Relaxed structures: GaS

In GaS, one Ga atom in 16 was replaced by Mn, Fe or Sb. All runs used one cell of 32 atoms, in which the atoms and the lattice relaxed.

Mn substituting for Ga in GaS (P63/mmc), 1 in 16, spin-polarized, relaxed in r2SCAN+rVV10:
{"group": "P3m1", "cell": {"a": 7.214, "c": 15.321}, "sites": [["Ga", "1a", 0, 0, 0.3261], ["Ga", "1a", 0, 0, 0.671], ["Ga", "1a", 0, 0, 0.8301], ["Ga", "3d", 0.0002, 0.5001, 0.83], ["Ga", "3d", 0.5, 0, 0.6709], ["Ga", "3d", 0.5002, 0.0004, 0.1715], ["Ga", "3d", 0.5005, 0.001, 0.3299], ["Mn", "1a", 0, 0, 0.1566], ["S", "1b", "1/3", "2/3", 0.6016], ["S", "1b", "1/3", "2/3", 0.8989], ["S", "1c", "2/3", "1/3", 0.1028], ["S", "1c", "2/3", "1/3", 0.3998], ["S", "3d", 0.1657, 0.3313, 0.3975], ["S", "3d", 0.1717, 0.3434, 0.1036], ["S", "3d", 0.3332, 0.1666, 0.6019], ["S", "3d", 0.3334, 0.1667, 0.899]]}

Mn substituting for Ga in GaS (P63/mmc), 1 in 16, spin-polarized, relaxed in rVV10:
{"group": "P3m1", "cell": {"a": 7.351, "c": 15.207}, "sites": [["Ga", "1a", 0, 0, 0.3216], ["Ga", "1a", 0, 0, 0.669], ["Ga", "1a", 0, 0, 0.8319], ["Ga", "3d", 0.0002, 0.5001, 0.6688], ["Ga", "3d", 0.0005, 0.5003, 0.8319], ["Ga", "3d", 0.5003, 0.0006, 0.3327], ["Ga", "3d", 0.5011, 0.0021, 0.1706], ["Mn", "1a", 0, 0, 0.1523], ["S", "1b", "1/3", "2/3", 0.5977], ["S", "1b", "1/3", "2/3", 0.9028], ["S", "1c", "2/3", "1/3", 0.099], ["S", "1c", "2/3", "1/3", 0.404], ["S", "3d", 0.1642, 0.3285, 0.3998], ["S", "3d", 0.1698, 0.3395, 0.1026], ["S", "3d", 0.3332, 0.1666, 0.5984], ["S", "3d", 0.3335, 0.1667, 0.9024]]}

Fe substituting for Ga in GaS (P63/mmc), 1 in 16, spin-polarized, relaxed in r2SCAN+rVV10:
{"group": "P3m1", "cell": {"a": 7.178, "c": 15.413}, "sites": [["Fe", "1a", 0, 0, 0.1566], ["Ga", "1a", 0, 0, 0.3217], ["Ga", "1a", 0, 0, 0.6714], ["Ga", "1a", 0, 0, 0.8295], ["Ga", "3d", 0.0001, 0.5, 0.6714], ["Ga", "3d", 0.0001, 0.5001, 0.8295], ["Ga", "3d", 0.0022, 0.5011, 0.331], ["Ga", "3d", 0.5006, 0.0013, 0.173], ["S", "1b", "1/3", "2/3", 0.6021], ["S", "1b", "1/3", "2/3", 0.8987], ["S", "1c", "2/3", "1/3", 0.1029], ["S", "1c", "2/3", "1/3", 0.3984], ["S", "3d", 0.1652, 0.3303, 0.398], ["S", "3d", 0.1694, 0.3388, 0.1021], ["S", "3d", 0.3333, 0.1667, 0.6023], ["S", "3d", 0.3333, 0.1667, 0.8987]]}

Fe substituting for Ga in GaS (P63/mmc), 1 in 16, spin-polarized, relaxed in rVV10 (doubtful):
{"group": "P3m1", "cell": {"a": 7.334, "c": 15.178}, "sites": [["Fe", "1a", 0, 0, 0.1542], ["Ga", "1a", 0, 0, 0.3198], ["Ga", "1a", 0, 0, 0.6692], ["Ga", "1a", 0, 0, 0.8325], ["Ga", "3d", 0.0005, 0.5002, 0.6691], ["Ga", "3d", 0.0007, 0.5003, 0.8325], ["Ga", "3d", 0.5007, 0.0014, 0.3321], ["Ga", "3d", 0.501, 0.0021, 0.1697], ["S", "1b", "1/3", "2/3", 0.5972], ["S", "1b", "1/3", "2/3", 0.9042], ["S", "1c", "2/3", "1/3", 0.098], ["S", "1c", "2/3", "1/3", 0.4044], ["S", "3d", 0.1638, 0.3276, 0.3989], ["S", "3d", 0.1655, 0.331, 0.1031], ["S", "3d", 0.3332, 0.1666, 0.5984], ["S", "3d", 0.3334, 0.1667, 0.9032]]}

Sb substituting for Ga in GaS (P63/mmc), 1 in 16, relaxed in r2SCAN+rVV10:
32
Lattice="7.1604 -0.0001 0.0001 -3.5803 6.2571 -0.2366 0 -0.6268 15.7717" pbc="T T T"
S -0.005 2.389 1.055
S -1.863 4.95 1.564
S 1.854 4.95 1.565
S 3.575 1.726 1.661
Ga 1.674 2.801 2.533
Ga 5.476 2.801 2.533
Ga -0.005 5.957 2.564
Sb -0.005 -0.04 3.024
Ga 1.701 2.667 5.016
Ga 5.45 2.667 5.016
Ga -0.005 5.846 5.012
Ga 3.575 5.575 5.303
S 3.575 1.753 6.096
S -0.005 1.592 6.215
S -1.674 4.714 6.207
S 1.664 4.714 6.207
S -0.007 3.788 9.345
S 3.574 3.798 9.342
S 1.781 0.672 9.45
S 5.366 0.672 9.45
Ga -1.798 2.788 10.448
Ga 1.784 2.788 10.448
Ga 3.574 -0.342 10.544
Ga -0.007 -0.339 10.562
Ga -1.796 2.88 12.886
Ga 1.783 2.88 12.886
Ga -0.007 -0.246 13.001
Ga 3.574 -0.25 12.972
S -0.007 3.982 13.896
S 3.573 3.969 13.908
S 1.794 0.833 14.01
S 5.354 0.833 14.01

Sb substituting for Ga in GaS (P63/mmc), 1 in 16, relaxed in rVV10:
32
Lattice="7.3124 -0.0005 -0.0004 -3.6566 6.3929 -0.2382 -0.001 -0.6493 15.6599" pbc="T T T"
S -0.003 2.443 1.013
S -1.889 5.045 1.488
S 1.882 5.046 1.488
S 3.653 1.758 1.588
Ga 1.731 2.867 2.494
Ga 5.575 2.867 2.494
Ga -0.003 6.087 2.521
Sb -0.002 -0.035 2.924
Ga 1.748 2.726 5.022
Ga 5.558 2.726 5.022
Ga -0.004 5.97 5.015
Ga 3.652 5.694 5.254
S 3.653 1.782 6.119
S -0.004 1.627 6.21
S -1.716 4.82 6.214
S 1.708 4.82 6.214
S -0.01 3.861 9.23
S 3.646 3.873 9.226
S 1.816 0.681 9.331
S 5.477 0.68 9.331
Ga -1.838 2.84 10.345
Ga 1.818 2.84 10.345
Ga 3.647 -0.357 10.438
Ga -0.01 -0.353 10.457
Ga -1.838 2.934 12.826
Ga 1.817 2.934 12.825
Ga -0.01 -0.26 12.94
Ga 3.646 -0.265 12.907
S -0.01 4.061 13.847
S 3.646 4.045 13.86
S 1.83 0.839 13.961
S 5.463 0.839 13.961
